Relaxed structures: CdHg4Te5

In CdHg4Te5, one Hg atom in 12 (site 2 of 2) was replaced by Al, Ga or In. All runs used one cell of 30 atoms, in which the atoms and the lattice relaxed.

CdHg4Te5 (Cm), relaxed in r2SCAN (our DFT code):
{"group": "Cm", "cell": {"a": 8.048, "b": 23.225, "c": 4.645, "beta": 125.23}, "sites": [["Cd", "2a", 0.5, 0, 0.9997], ["Hg", "4b", 0.0002, 0.1, 0.0005], ["Hg", "4b", 0.4994, 0.1999, 0.9994], ["Te", "2a", 0.2518, 0, 0.2516], ["Te", "4b", 0.2496, 0.2001, 0.2495], ["Te", "4b", 0.2499, 0.4001, 0.25]]}

CdHg4Te5 (Cm), relaxed in PBEsol (our DFT code):
{"group": "Cm", "cell": {"a": 7.969, "b": 22.994, "c": 4.6, "beta": 125.22}, "sites": [["Cd", "2a", 0.0002, 0.5, 0.9998], ["Hg", "4b", 0.0002, 0.0999, 0.0005], ["Hg", "4b", 0.4993, 0.1999, 0.9992], ["Te", "2a", 0.2521, 0, 0.2518], ["Te", "4b", 0.2495, 0.2, 0.2494], ["Te", "4b", 0.25, 0.4001, 0.2501]]}

CdHg4Te5 (Cm), relaxed in r2SCAN+rVV10+SOC (our DFT code):
{"group": "Cm", "cell": {"a": 7.969, "b": 23.001, "c": 4.603, "beta": 125.26}, "sites": [["Cd", "2a", 0, 0.5, 0.9996], ["Hg", "4b", 0.0002, 0.1002, 0.0005], ["Hg", "4b", 0.4993, 0.2, 0.9992], ["Te", "2a", 0.2502, 0, 0.2498], ["Te", "4b", 0.25, 0.2001, 0.2499], ["Te", "4b", 0.2505, 0.3998, 0.2506]]}

CdHg4Te5 (Cm), relaxed in HSE06 (our DFT code):
{"group": "Cm", "cell": {"a": 8.025, "b": 23.169, "c": 4.637, "beta": 125.29}, "sites": [["Cd", "2a", 0.4995, 0, 0.9992], ["Hg", "4b", 0.4995, 0.1999, 0.9996], ["Hg", "4b", 0.4999, 0.4, 0.0002], ["Te", "2a", 0.2506, 0, 0.2503], ["Te", "4b", 0.2502, 0.2, 0.2502], ["Te", "4b", 0.2503, 0.4, 0.2503]]}

CdHg4Te5 (Cm), relaxed in LDA (CP2K):
{"group": "Cm", "cell": {"a": 7.925, "b": 22.868, "c": 4.576, "beta": 125.24}, "sites": [["Cd", "2a", 0.4996, 0, 0.9999], ["Hg", "4b", 0.0008, 0.3002, 0.0009], ["Hg", "4b", 0.4998, 0.4002, 0.9996], ["Te", "2a", 0.2479, 0.5, 0.7481], ["Te", "4b", 0.2499, 0.0999, 0.7498], ["Te", "4b", 0.2507, 0.3, 0.7508]]}

Al substituting for Hg (site 2 of 2) in CdHg4Te5 (Cm), 1 in 12, relaxed in r2SCAN (our DFT code):
30
Lattice="-4.687 0.0045 -6.5972 -9.2178 -0.0027 6.4866 -2.345 11.6498 -3.3055" pbc="T T T"
Hg -4.746 2.321 -6.571
Hg -4.733 7.047 -6.61
Cd -9.362 11.651 -6.579
Te -9.277 4.645 -4.999
Te -4.624 4.694 -5.024
Te -4.644 9.343 -4.953
Te -4.674 0.014 -4.895
Te -9.42 9.317 -4.903
Hg -6.946 4.647 -3.385
Hg -11.657 4.687 -3.442
Al -11.598 9.322 -3.36
Hg -2.396 4.664 -3.272
Hg -6.986 9.352 -3.291
Hg -2.395 9.333 -3.21
Te -11.647 2.341 -1.782
Te -11.569 7.14 -1.83
Te -11.537 11.503 -1.818
Te -6.938 2.345 -1.706
Te -2.298 2.295 -1.712
Te -6.945 6.984 -1.747
Te -2.352 6.989 -1.641
Hg -9.324 2.328 -0.155
Hg -4.63 2.335 -0.065
Hg -9.235 6.984 -0.08
Cd -13.885 11.611 -0.146
Hg -4.716 6.945 -0.016
Cd -9.229 11.607 -0.042
Te -9.292 4.645 1.526
Te -4.587 0.027 1.621
Te -9.105 9.313 1.702

Al substituting for Hg (site 2 of 2) in CdHg4Te5 (Cm), 1 in 12, relaxed in PBEsol (our DFT code):
30
Lattice="-4.6397 0.003 -6.5324 -9.128 -0.0017 6.4252 -2.321 11.53 -3.2708" pbc="T T T"
Hg -4.691 2.296 -6.51
Hg -4.678 6.97 -6.547
Te -9.188 4.597 -4.952
Te -4.584 4.642 -4.968
Te -4.631 0.013 -4.852
Te -9.311 9.222 -4.861
Te -4.599 9.243 -4.902
Hg -11.537 4.637 -3.4
Hg -6.886 4.605 -3.345
Al -11.488 9.225 -3.324
Hg -6.916 9.252 -3.263
Cd -6.949 0.004 -3.245
Hg -2.368 4.617 -3.246
Hg -2.359 9.238 -3.189
Te -11.525 2.319 -1.754
Te -11.455 7.045 -1.796
Te -11.431 11.403 -1.784
Te -6.871 2.322 -1.689
Te -2.276 2.276 -1.691
Te -6.873 6.913 -1.722
Te -2.325 6.917 -1.626
Hg -9.222 2.292 -0.139
Hg -4.583 2.307 -0.062
Hg -9.143 6.913 -0.076
Cd -13.759 11.495 -0.134
Hg -4.656 6.886 -0.012
Cd -9.143 11.496 -0.04
Te -9.198 4.593 1.517
Te -4.547 0.024 1.603
Te -9.038 9.214 1.67

Al substituting for Hg (site 2 of 2) in CdHg4Te5 (Cm), 1 in 12, relaxed in HSE06 (our DFT code):
30
Lattice="-4.6548 0.0055 -6.5549 -9.3192 -0.0057 6.5621 -2.3272 11.5846 -3.2874" pbc="T T T"
Hg -4.678 2.314 -6.542
Cd -9.356 11.581 -6.506
Te -4.628 4.673 -4.969
Te -4.688 0.015 -4.851
Te -9.301 4.629 -4.909
Te -4.64 9.28 -4.901
Te -9.455 9.258 -4.799
Hg -11.667 4.643 -3.355
Hg -6.937 4.621 -3.335
Hg -2.357 4.639 -3.275
Al -11.633 9.27 -3.26
Hg -6.967 9.288 -3.252
Hg -2.339 9.282 -3.213
Te -11.692 2.329 -1.66
Te -2.307 2.294 -1.674
Te -6.984 6.943 -1.67
Te -11.625 7.09 -1.728
Te -11.614 11.437 -1.708
Te -6.969 2.335 -1.633
Te -2.354 6.951 -1.617
Hg -9.335 2.317 -0.076
Hg -4.621 2.329 -0.035
Hg -9.265 6.94 -0.014
Hg -4.699 6.91 -0.006
Hg -13.981 7 -0.034
Cd -13.968 11.543 -0.026
Cd -9.274 11.55 0.023
Te -9.365 4.622 1.617
Te -4.657 0.022 1.658
Te -9.182 9.259 1.775

Al substituting for Hg (site 2 of 2) in CdHg4Te5 (Cm), 1 in 12, relaxed in LDA (CP2K):
30
Lattice="-4.6175 0.0022 -6.5002 -9.0724 -0.001 6.385 -2.3098 11.4651 -3.2534" pbc="T T T"
Hg -4.668 2.278 -6.476
Hg -4.651 6.933 -6.52
Te -9.14 4.569 -4.932
Te -4.561 4.617 -4.948
Te -4.575 9.189 -4.877
Te -4.609 0.009 -4.828
Te -9.262 9.17 -4.836
Hg -11.475 4.613 -3.385
Hg -6.849 4.579 -3.333
Al -11.426 9.173 -3.312
Hg -6.882 9.201 -3.252
Cd -6.913 0.003 -3.229
Hg -2.357 4.592 -3.229
Hg -2.34 9.187 -3.181
Te -11.46 2.307 -1.75
Te -11.389 7.007 -1.795
Te -11.367 11.336 -1.78
Te -6.834 2.31 -1.682
Te -2.263 2.263 -1.683
Te -6.834 6.874 -1.716
Te -2.316 6.881 -1.617
Hg -9.171 2.27 -0.137
Hg -4.558 2.289 -0.065
Hg -9.096 6.88 -0.081
Cd -13.682 11.43 -0.14
Hg -4.631 6.854 -0.01
Cd -9.094 11.433 -0.044
Te -9.146 4.566 1.502
Te -4.52 0.022 1.592
Te -8.982 9.162 1.656

Ga substituting for Hg (site 2 of 2) in CdHg4Te5 (Cm), 1 in 12, relaxed in r2SCAN (our DFT code):
30
Lattice="-4.6974 0.0062 -6.573 -9.3089 -0.0029 6.5124 -2.3515 11.5603 -3.2955" pbc="T T T"
Hg -4.723 2.295 -6.565
Cd -9.408 11.556 -6.547
Te -4.657 4.658 -4.976
Te -4.71 0.007 -4.862
Te -9.345 4.61 -4.932
Te -4.672 9.254 -4.934
Te -9.475 9.239 -4.85
Hg -6.98 4.634 -3.357
Hg -11.733 4.666 -3.393
Hg -2.377 4.652 -3.284
Ga -11.691 9.26 -3.318
Hg -7.017 9.286 -3.315
Hg -2.359 9.272 -3.274
Te -11.64 7.069 -1.759
Te -11.718 2.329 -1.723
Te -6.99 2.334 -1.663
Te -2.315 2.296 -1.68
Te -7.002 6.949 -1.688
Te -11.639 11.442 -1.735
Te -2.37 6.956 -1.618
Hg -9.379 2.275 -0.125
Hg -4.646 2.312 -0.061
Hg -14.016 6.971 -0.124
Cd -14.001 11.53 -0.098
Hg -9.305 6.912 -0.046
Hg -4.726 6.888 -0.013
Cd -9.314 11.526 -0.025
Te -9.364 4.589 1.573
Te -4.648 0.02 1.653
Te -9.209 9.235 1.702

Ga substituting for Hg (site 2 of 2) in CdHg4Te5 (Cm), 1 in 12, relaxed in PBEsol (our DFT code):
30
Lattice="-4.6512 0.0027 -6.5149 -9.2105 -0.0002 6.4499 -2.3278 11.448 -3.2608" pbc="T T T"
Hg -4.673 2.275 -6.511
Cd -9.31 11.442 -6.492
Te -9.252 4.566 -4.896
Te -4.615 4.607 -4.927
Te -4.625 9.162 -4.886
Te -4.662 0.006 -4.828
Te -9.357 9.149 -4.814
Hg -11.609 4.619 -3.356
Hg -6.92 4.584 -3.323
Hg -2.349 4.597 -3.26
Ga -11.576 9.168 -3.291
Hg -6.944 9.187 -3.278
Hg -2.336 9.179 -3.237
Te -11.589 2.307 -1.707
Te -6.921 2.306 -1.651
Te -2.294 2.273 -1.662
Te -6.927 6.875 -1.669
Te -11.522 6.981 -1.733
Te -11.523 11.346 -1.708
Te -2.34 6.88 -1.608
Hg -9.278 2.249 -0.11
Hg -4.603 2.29 -0.055
Hg -13.87 6.902 -0.118
Cd -13.861 11.422 -0.093
Hg -4.666 6.842 -0.01
Hg -9.213 6.857 -0.046
Cd -9.221 11.422 -0.025
Te -4.6 0.017 1.633
Te -9.26 4.548 1.555
Te -9.137 9.147 1.671

Ga substituting for Hg (site 2 of 2) in CdHg4Te5 (Cm), 1 in 12, relaxed in HSE06 (our DFT code):
30
Lattice="-4.6524 0.0022 -6.5516 -9.334 -0.0021 6.5728 -2.3262 11.5674 -3.2796" pbc="T T T"
Hg -4.666 2.311 -6.533
Cd -9.347 11.56 -6.5
Te -4.687 0.005 -4.857
Te -9.307 4.628 -4.895
Te -4.636 4.662 -4.947
Te -4.644 9.255 -4.903
Te -9.429 9.239 -4.803
Hg -11.667 4.639 -3.329
Hg -6.947 4.614 -3.311
Hg -2.346 4.626 -3.27
Ga -11.642 9.263 -3.258
Hg -6.971 9.275 -3.262
Hg -2.333 9.268 -3.239
Te -2.314 2.29 -1.653
Te -6.987 6.937 -1.655
Te -11.641 7.065 -1.702
Te -11.634 11.45 -1.675
Te -11.692 2.323 -1.635
Te -6.976 2.323 -1.616
Te -2.355 6.943 -1.62
Hg -9.334 2.312 -0.048
Hg -4.628 2.324 -0.009
Hg -9.278 6.933 -0.013
Hg -4.693 6.915 0
Hg -13.992 6.978 -0.027
Cd -13.985 11.534 -0.003
Cd -9.291 11.539 0.035
Te -9.369 4.619 1.634
Te -4.666 0.013 1.669
Te -9.224 9.239 1.766

Ga substituting for Hg (site 2 of 2) in CdHg4Te5 (Cm), 1 in 12, relaxed in LDA (CP2K):
30
Lattice="-4.6236 0.0013 -6.4796 -9.1573 0.0009 6.416 -2.3137 11.3828 -3.2409" pbc="T T T"
Hg -4.645 2.262 -6.474
Cd -9.249 11.375 -6.454
Te -9.197 4.541 -4.871
Te -4.591 4.583 -4.9
Te -4.602 9.11 -4.859
Te -4.633 0.003 -4.808
Te -9.295 9.1 -4.785
Hg -11.537 4.593 -3.333
Hg -6.882 4.555 -3.298
Ga -11.514 9.115 -3.276
Hg -6.906 9.132 -3.257
Hg -2.333 4.567 -3.243
Hg -2.323 9.125 -3.224
Te -11.519 2.295 -1.693
Te -6.884 6.834 -1.657
Te -11.452 6.936 -1.722
Te -11.456 11.285 -1.695
Te -6.88 2.289 -1.639
Te -2.283 2.258 -1.649
Te -2.329 6.84 -1.6
Hg -9.22 2.228 -0.1
Hg -13.784 6.866 -0.12
Cd -13.778 11.36 -0.091
Hg -4.578 2.273 -0.047
Hg -9.162 6.824 -0.044
Hg -4.636 6.817 0
Cd -9.169 11.362 -0.023
Te -9.204 4.52 1.547
Te -4.571 0.014 1.625
Te -9.096 9.096 1.656

In substituting for Hg (site 2 of 2) in CdHg4Te5 (Cm), 1 in 12, relaxed in r2SCAN (our DFT code):
30
Lattice="-4.7056 0.0016 -6.6302 -9.2524 0 6.518 -2.3542 11.691 -3.317" pbc="T T T"
Hg -4.76 2.34 -6.613
Hg -4.776 7.037 -6.604
Cd -4.71 11.685 -6.625
Te -9.312 4.668 -5.025
Te -4.66 4.689 -5.016
Te -9.329 9.345 -5.02
Te -4.675 9.371 -4.989
Te -4.672 0.018 -4.945
Hg -11.682 4.657 -3.45
Hg -6.994 4.661 -3.374
In -11.661 9.353 -3.385
Cd -7.016 0.019 -3.328
Hg -2.399 4.669 -3.298
Hg -6.995 9.382 -3.301
Hg -2.443 9.369 -3.229
Te -11.668 2.345 -1.763
Te -11.627 7.023 -1.757
Te -6.962 2.343 -1.713
Te -2.321 2.323 -1.69
Te -6.969 7.008 -1.744
Te -2.336 7.008 -1.672
Te -11.598 11.69 -1.749
Hg -9.338 2.383 -0.149
Hg -9.268 6.98 -0.083
Hg -4.698 6.954 -0.055
Hg -4.661 2.347 -0.04
Cd -9.266 11.69 -0.05
Te -4.602 0.021 1.63
Te -9.305 4.666 1.557
Te -9.284 9.346 1.598

In substituting for Hg (site 2 of 2) in CdHg4Te5 (Cm), 1 in 12, relaxed in PBEsol (our DFT code):
30
Lattice="-4.6566 0.001 -6.5619 -9.1622 0 6.4552 -2.3292 11.5729 -3.2821" pbc="T T T"
Cd -4.672 11.566 -6.551
Hg -4.702 2.313 -6.546
Hg -4.718 6.963 -6.543
Te -9.22 4.62 -4.973
Te -4.616 4.639 -4.961
Te -9.223 9.253 -4.973
Te -4.629 0.015 -4.899
Te -4.627 9.272 -4.937
Hg -11.561 4.612 -3.408
Cd -6.949 0.022 -3.295
Hg -6.927 4.616 -3.336
Hg -2.37 4.624 -3.269
In -11.546 9.26 -3.345
Hg -6.924 9.282 -3.271
Hg -2.403 9.272 -3.207
Te -11.547 2.323 -1.736
Te -6.893 2.321 -1.692
Te -2.297 2.303 -1.671
Te -11.511 6.936 -1.725
Te -6.897 6.937 -1.721
Te -2.314 6.937 -1.655
Hg -9.238 2.345 -0.132
Hg -9.174 6.912 -0.078
Hg -4.612 2.319 -0.04
Hg -4.645 6.896 -0.045
Te -9.212 4.618 1.547
Te -9.16 0.012 1.568
Te -4.561 0.019 1.611
Te -9.207 9.251 1.571
Cd -6.846 0.007 3.235

In substituting for Hg (site 2 of 2) in CdHg4Te5 (Cm), 1 in 12, relaxed in r2SCAN+rVV10+SOC (our DFT code):
30
Lattice="-4.6653 0.0011 -6.5714 -9.1539 0.0004 6.4465 -2.3339 11.5813 -3.2867" pbc="T T T"
Hg -4.721 2.322 -6.552
Cd -4.67 11.579 -6.564
Hg -4.734 6.964 -6.547
Te -9.223 4.625 -4.981
Te -4.618 4.644 -4.968
Te -9.227 9.248 -4.988
Te -4.626 0.016 -4.918
Te -4.632 9.275 -4.947
Hg -11.57 4.615 -3.425
In -11.551 9.259 -3.365
Cd -6.947 0.021 -3.305
Hg -6.929 4.621 -3.346
Hg -2.38 4.63 -3.268
Hg -6.928 9.289 -3.28
Hg -2.422 9.274 -3.205
Te -11.553 2.331 -1.75
Te -6.892 2.33 -1.699
Te -2.3 2.311 -1.671
Te -11.513 6.94 -1.74
Te -6.899 6.942 -1.733
Te -2.314 6.941 -1.656
Hg -9.245 2.366 -0.152
Hg -9.177 6.909 -0.092
Hg -4.653 6.888 -0.056
Hg -4.617 2.33 -0.04
Te -9.148 0.013 1.537
Te -9.21 4.623 1.54
Te -4.552 0.02 1.599
Te -9.204 9.247 1.566
Cd -6.842 0.003 3.23

In substituting for Hg (site 2 of 2) in CdHg4Te5 (Cm), 1 in 12, relaxed in HSE06 (our DFT code):
30
Lattice="-4.6691 0.0016 -6.5854 -9.3524 -0.0017 6.5957 -2.3345 11.6256 -3.2956" pbc="T T T"
Hg -4.682 2.331 -6.58
Hg -4.703 6.99 -6.587
Cd -4.691 11.619 -6.577
Te -4.66 4.665 -4.955
Te -4.686 0.014 -4.905
Te -9.335 4.649 -4.927
Te -9.347 9.288 -4.919
Te -4.665 9.305 -4.934
Cd -7.024 0.02 -3.275
Hg -11.69 4.621 -3.347
Hg -6.981 4.635 -3.321
Hg -2.351 4.643 -3.297
In -11.676 9.304 -3.284
Hg -6.967 9.317 -3.261
Hg -2.378 9.311 -3.237
Te -7.004 6.968 -1.665
Te -11.706 2.33 -1.64
Te -6.994 2.334 -1.634
Te -2.329 2.32 -1.65
Te -11.681 6.98 -1.648
Te -2.346 6.968 -1.643
Hg -9.349 2.368 -0.057
Hg -4.651 2.339 -0.008
Hg -9.297 6.942 -0.015
Hg -4.687 6.92 -0.03
Te -9.372 4.647 1.648
Te -9.342 0 1.663
Te -4.674 0.015 1.667
Te -9.352 9.292 1.681
Cd -6.978 0.005 3.315

In substituting for Hg (site 2 of 2) in CdHg4Te5 (Cm), 1 in 12, relaxed in LDA (CP2K):
30
Lattice="-4.6346 0.0004 -6.528 -9.1142 0.0004 6.4184 -2.3179 11.4993 -3.2643" pbc="T T T"
Hg -4.677 2.294 -6.514
Hg -4.689 6.917 -6.515
Cd -4.651 11.494 -6.516
Te -4.607 0.013 -4.874
Te -9.178 4.59 -4.946
Te -4.595 4.608 -4.935
Te -9.175 9.194 -4.945
Te -4.604 9.211 -4.912
Hg -11.505 4.584 -3.386
Cd -6.912 0.02 -3.279
Hg -6.892 4.587 -3.321
Hg -2.357 4.594 -3.254
In -11.493 9.202 -3.333
Hg -6.887 9.224 -3.262
Hg -2.384 9.216 -3.202
Te -11.487 2.308 -1.725
Te -6.86 2.307 -1.681
Te -2.286 2.289 -1.66
Te -11.453 6.89 -1.715
Te -6.863 6.893 -1.709
Te -2.302 6.894 -1.648
Hg -9.191 2.322 -0.126
Hg -9.134 6.872 -0.08
Hg -4.585 2.301 -0.041
Hg -4.616 6.858 -0.047
Te -9.165 4.587 1.538
Te -9.117 0.014 1.563
Te -4.539 0.017 1.604
Te -9.167 9.193 1.556
Cd -6.816 0.009 3.214
